Crystal record: Sn4Cd2S3Te3 (P2/m)

This crystal was built from Sn4Ge2S3Te3 (P2/m; itself made from Sn2GeTe3 by substitution) by replacing Ge by Cd.

How was it computed?
Structure relaxed by r2SCAN in the program VASP. Relaxed separately: PBEsol (GPAW), the machine-learned potential SevenNet-l3i5 and vdW-DF2 (VASP).

Computing times, on virtual CPUs of a shared AMD EPYC server
Method | k-points | One run
r2SCAN (VASP) | 3×6×2 | not given
PBEsol (GPAW) | 3×6×2 | 5 min on 2 CPUs
vdW-DF2 (VASP) | 3×6×2 | not given
mBJ (VASP) | 3×6×2 | not given
B3PW91 (PySCF) | 2×3×1 | not given
SevenNet-l3i5 | n/a | under 1 s on 1 CPU
One run is the wall time to compute the 12-atom cell from scratch, at fixed geometry with those k-points, plus any analysis of its bands, orbitals and charges, which differs between methods.

A machine-learned potential finds that this structure, once disturbed, distorts and gains at least 47 meV per atom. The formation energy's elemental references include the S8 molecule. vdW-DF2 is the second nonlocal van der Waals functional, made for molecules.

Where are the atoms?
{"space_group": "P2/m (No. 10)", "abc_angstrom": [7.403, 4.273, 10.532], "angles": [90, 90.29, 90], "sites": [["S", "2m", 0.3359, 0, 0.3193], ["S", "1a", 0, 0, 0], ["Cd", "1c", 0, 0, 0.5], ["Cd", "1h", 0.5, 0.5, 0.5], ["Sn", "2n", 0.1523, 0.5, 0.1576], ["Sn", "2m", 0.6356, 0, 0.1847], ["Te", "2n", 0.1786, 0.5, 0.6407], ["Te", "1e", 0.5, 0.5, 0]]}

What does the calculation predict?
Property | Method and value
Formation energy (eV/atom) | r2SCAN gives −0.327, PBEsol gives −0.303, SevenNet-l3i5 gives −0.314, vdW-DF2 gives −0.387
Volume per atom (Å³) | r2SCAN gives 27.76, PBEsol gives 26.40, SevenNet-l3i5 gives 28.01, vdW-DF2 gives 31.79

It has no band gap in r2SCAN.

What is known of its stability?
At 0 K, SevenNet-l3i5 finds it unstable, with imaginary vibration at the zone centre (down to 110i cm⁻¹).